Ba2YZrO6 (C2/m)

The starting structure is a calculated one from the Alexandria database (agm002303953).

The geometry is from r2SCAN (VASP, 520 eV cutoff) under symmetry constraints. Values from PBEsol (VASP) and the machine-learned potential MACE-MPA-0 follow a separate relaxation.

Computing times, on virtual CPUs of a shared Intel Xeon server
Method | k-points | One run
r2SCAN (VASP) | 6×6×6 | 4.6 min on 6 CPUs
PBEsol (VASP) | 6×6×6 | 3.9 min on 4 CPUs
OFR2 (VASP) | 6×6×6 | 2.2 min on 6 CPUs
SCAN (VASP) | 6×6×6 | 4 min on 6 CPUs
MACE-MPA-0 | n/a | under 1 s on 1 CPU
One run is the wall time to compute the 10-atom cell from scratch, at fixed geometry with those k-points, plus any analysis of its bands, orbitals and charges, which differs between methods.

Optical values are for the mean permittivity over polarisations, from direct transitions, broadened by 0.1 eV or more, and lack excitons, local fields and phonons. They have a k-mesh of their own (8×8×8), which can leave them a few per cent off. Free electrons have Gaussian fillings of 0.2 eV here, and an assumed damping of 0.1 eV. In tests on transparent crystals, the index at 589 nm was typically 11% too high in PBEsol and 6% too high in r2SCAN. In tests on known metals, the reflectance of orange or red light was typically 5 points off, but up to 30 in coloured ones such as copper and gold. In tests on known crystals, the index and extinction at 193 nm were typically 0.1 off, and at times 0.6. The density of states is a broadened average over interpolated bands, and can be 20% or more from the value at the Fermi level itself.

The crystal is monoclinic (C2/m). Its primitive cell in POSCAR format:
Ba2YZrO6
1.0
4.2778 3.0589 -3.0347
4.2778 3.0589 3.0347
0.0207 -6.1096 0
O Y Zr Ba
6 1 1 2
Direct
0.2586 0.2586 0.201
0.7414 0.7414 0.799
0.7731 0.2882 0.2897
0.2269 0.7118 0.7103
0.7118 0.2269 0.7103
0.2882 0.7731 0.2897
0 0 0
0.5 0.5 0.5
0.2495 0.2495 0.7461
0.7505 0.7505 0.2539

At 0 K, MACE-MPA-0 finds a vibration that is very soft or unstable.

Formation energy (eV/atom): r2SCAN gives −3.337, PBEsol gives −3.137, MACE-MPA-0 gives −3.126
Volume per atom (Å³): r2SCAN gives 15.90, PBEsol gives 15.51, MACE-MPA-0 gives 16.43
Reflectance at 589 nm (%): r2SCAN gives 5.8, PBEsol gives 7.2
Refractive index at 589 nm: r2SCAN gives 1.63, PBEsol gives 1.73
Extinction coefficient at 193 nm: r2SCAN gives 0.87, PBEsol gives 1.05
Density of states at E_F (states/eV per atom): r2SCAN gives 1.02, PBEsol gives 1.06

It has no band gap in r2SCAN, and the states at the Fermi level are mainly O p. The hybrid HSE06 in the program VASP has no result, as it failed a test of convergence.